Relaxed structures: RuNiAl2

Biaxial strain was applied to RuNiAl2 in the (001) plane. Positive strain is tensile. The atoms and the rest of the lattice relaxed, so that the only stress is the imposed one.

RuNiAl2 (P4/mmm), -1.6% biaxial strain in the (001) plane, relaxed in PBE (VASP):
{"group": "P4/mmm", "cell": {"a": 2.954, "c": 5.8}, "sites": [["Al", "2g", 0, 0, 0.2488], ["Ni", "1c", 0.5, 0.5, 0], ["Ru", "1d", 0.5, 0.5, 0.5]]}

RuNiAl2 (P4/mmm), -0.8% biaxial strain in the (001) plane, relaxed in PBE (VASP):
{"group": "P4/mmm", "cell": {"a": 2.978, "c": 5.762}, "sites": [["Al", "2g", 0, 0, 0.2496], ["Ni", "1c", 0.5, 0.5, 0], ["Ru", "1d", 0.5, 0.5, 0.5]]}

RuNiAl2 (P4/mmm), +0.8% biaxial strain in the (001) plane, relaxed in PBE (VASP):
{"group": "P4/mmm", "cell": {"a": 3.026, "c": 5.693}, "sites": [["Al", "2g", 0, 0, 0.251], ["Ni", "1c", 0.5, 0.5, 0], ["Ru", "1d", 0.5, 0.5, 0.5]]}

RuNiAl2 (P4/mmm), +1.6% biaxial strain in the (001) plane, relaxed in PBE (VASP):
{"group": "P4/mmm", "cell": {"a": 3.05, "c": 5.663}, "sites": [["Al", "2g", 0, 0, 0.2516], ["Ni", "1c", 0.5, 0.5, 0], ["Ru", "1d", 0.5, 0.5, 0.5]]}

RuNiAl2 (P4/mmm), +1.6% biaxial strain in the (001) plane, other dimensions held, relaxed in PBE (VASP):
{"group": "P4/mmm", "cell": {"a": 3.05, "c": 5.727}, "sites": [["Al", "2g", 0, 0, 0.2521], ["Ni", "1c", 0.5, 0.5, 0], ["Ru", "1d", 0.5, 0.5, 0.5]]}
